V3Fe2Pt (P3m1)

This crystal was derived from Mn3Fe2Ni (P3m1; itself made from Fe by substitution) by replacing Ni by Pt, then replacing Mn by V.

r2SCAN: meta-GGA DFT (our DFT code), gave the structure
PBEsol: plane-wave DFT (our DFT code), relaxed for itself
MACE-MPA-0: machine-learned potential, relaxed for itself

Computing times, on virtual CPUs of a shared AMD EPYC server
Method | k-points | One run
r2SCAN (our DFT code) | 16×16×3 | 2.8 min on 1 CPU
r2SCAN (VASP) | 16×16×3 | not given
PBEsol (our DFT code) | 16×16×3 | 86 s on 1 CPU
OFR2 (VASP) | 16×16×3 | not given
SCAN (VASP) | 16×16×3 | not given
MACE-MPA-0 | n/a | under 1 s on 1 CPU
PBEsol+DMFT (w2dynamics) | 22×22×4 | not given
One run is the wall time to compute the 6-atom cell from scratch, at fixed geometry with those k-points, plus any analysis of its bands, orbitals and charges, which differs between methods. DMFT's k-points and times are for primitive cells, which can have fewer atoms, and one run covers its bands and all the iterations of its loop.

A machine-learned potential finds that this structure, once disturbed, distorts and gains at least 78 meV per atom. r2SCAN tends to overstate a metal's moments. The density of states is a broadened average over interpolated bands, and can be 20% or more from the value at the Fermi level itself. The spins were started parallel, and another order may lie lower.

Property | Method and value
Formation energy (eV/atom) | PBEsol gives 0.018, MACE-MPA-0 gives −0.016
Spin moment per atom (μB) | PBEsol gives 0.18
Volume per atom (Å³) | PBEsol gives 12.58, MACE-MPA-0 gives 13.38
Density of states at E_F (states/eV per atom) | PBEsol gives 1.33
Highest phonon at Γ (cm⁻¹) | PBEsol gives 296, MACE-MPA-0 gives 215

The hybrid HSE06 in our DFT code has no result, as its electronic state failed the program's own checks. The hybrid HISS in our DFT code has no result, as its electronic state failed the program's own checks. Dynamical mean-field theory (PBEsol+DMFT in w2dynamics; U = 6.6 eV and J = 0.82 eV on Fe d; U = 4.9 eV and J = 0.64 eV on V d) describes the paramagnet at 600 K. Such results depend on U and J. The paramagnet is a metal whose quasiparticles are damped, so its mass enhancement is rough. It has a mass enhancement of 2.1 and unscreened d moments of up to 1.6 μB.

At 0 K, PBEsol finds it unstable, with imaginary vibration at the zone centre (down to 105i cm⁻¹). In r2SCAN it is unstable against its elements.

The crystal is trigonal (P3m1). Its primitive cell in extended XYZ format, in Å:
6
Lattice="2.7558 0 0 -1.3779 2.3866 0 0 0 12.2934" pbc="T T T"
V 0 0 12.245
V 0 0 6.234
V 0 1.591 8.306
Fe 0 1.591 1.904
Fe 1.378 0.796 10.255
Pt 1.378 0.796 4.083